Computed properties of Bi4S3Te3 (Cm)

The starting structure is that of Bi2Te3 (R-3m), with half of the Te replaced by S in one ordered arrangement.

The geometry is from PBEsol (GPAW, 500 eV cutoff) under symmetry constraints. Single-point runs followed with the hybrid HSE06 (VASP). Values from the machine-learned potential MACE-MPA-0 follow a separate relaxation.

Computing times, on virtual CPUs of a shared server
Method | k-points | One run
PBEsol (GPAW) | 7×4×7 | 3.8 min on 6 CPUs
r2SCAN (VASP) | 7×4×7 | not given
HSE06 (VASP) | 4×2×4 | not given
MACE-MPA-0 | n/a | under 1 s on 1 CPU
One run is the wall time to compute the 10-atom cell from scratch, at fixed geometry with those k-points, plus any analysis of its bands, orbitals and charges, which differs between methods.

Spin-orbit coupling is left out of the properties listed below, though the crystal holds Bi and Te. The formation energy's elemental references include the S8 molecule.

The crystal is monoclinic (Cm). Its primitive cell in extended XYZ format, in Å:
10
Lattice="0 4.1795 0 -0.858 0 7.1713 9.7182 -2.0898 -0.07" pbc="T T T"
S 6.272 0 0.78
S 9.086 0 3.54
S 5.711 2.09 4.294
Te 3.486 0 2.85
Te 8.779 2.09 7.089
Te 2.82 2.09 6.331
Bi 7.46 2.09 2.172
Bi 1.819 2.09 1.489
Bi 6.966 0 5.614
Bi 1.191 0 4.863

At 0 K, MACE-MPA-0 finds no imaginary vibration in a supercell of 80 atoms.

Property | Method and value
Band gap (eV) | PBEsol gives 0.47, HSE06 gives 0.84
Formation energy (eV/atom) | PBEsol gives −0.268, MACE-MPA-0 gives −0.286
Volume per atom (Å³) | PBEsol gives 29.10, MACE-MPA-0 gives 32.23
Bulk modulus (GPa) | MACE-MPA-0 gives 19

In PBEsol the gap is direct; the valence edge is mainly Te p, S p and Bi p.

The measured band gap is 0.2 eV (Neupane et al., 2012; on samples of about this composition whose sites are disordered), while HSE06 gives 0.84 eV.